Tetragonal CoPt2Ni3Si6 from first principles

The starting structure is that of NiSi (Pmmn), with 1/6 of the Ni replaced by Co and 1/3 of the Ni replaced by Pt in one ordered arrangement.

Structure relaxed by PBEsol in the program VASP. Also run on that structure: r2SCAN (VASP). Relaxed separately: the machine-learned potential SevenNet-l3i5.

Computing times, on virtual CPUs of a shared server
Method | k-points | One run
PBEsol (VASP) | 10×10×2 | 3.5 min on 1 CPU
r2SCAN (VASP) | 10×10×2 | 5 min on 4 CPUs
SevenNet-l3i5 | n/a | 1.2 s on 1 CPU
One run is the wall time to compute the 12-atom cell from scratch, at fixed geometry with those k-points, plus any analysis of its bands, orbitals and charges, which differs between methods.

The density of states is a broadened average over interpolated bands, and can be 20% or more from the value at the Fermi level itself. The properties listed below are for a state with no moment on Co or Ni. The k-mesh alone can make changes of about 3% in the density of states, so its trend here is hardly resolved.

Tetragonal, P4mm (No. 99), with a = 3.228 Å, c = 14.277 Å
Si 1a (0, 0, 0.0452), 1b (1/2, 1/2, 0.2742), 1a (0, 0, 0.3892), 1b (1/2, 1/2, 0.6231), 1a (0, 0, 0.7233), 1b (1/2, 1/2, 0.9456)
Co 1b (1/2, 1/2, 0.1021)
Ni 1a (0, 0, 0.5628), 1a (0, 0, 0.8815), 1b (1/2, 1/2, 0.7836)
Pt 1a (0, 0, 0.2182), 1b (1/2, 1/2, 0.4513)

Property | Method and value
Formation energy (eV/atom) | PBEsol gives −0.563, SevenNet-l3i5 gives −0.467
Volume per atom (Å³) | PBEsol gives 12.40, SevenNet-l3i5 gives 12.51
Bulk modulus (GPa) | PBEsol gives 198
Density of states within 0.4 eV of E_F (states/eV per atom) | PBEsol gives 0.30, r2SCAN gives 0.25
Shear modulus (GPa) | PBEsol gives 72

It has no band gap in PBEsol.

At 0 K, SevenNet-l3i5 finds it unstable against strain.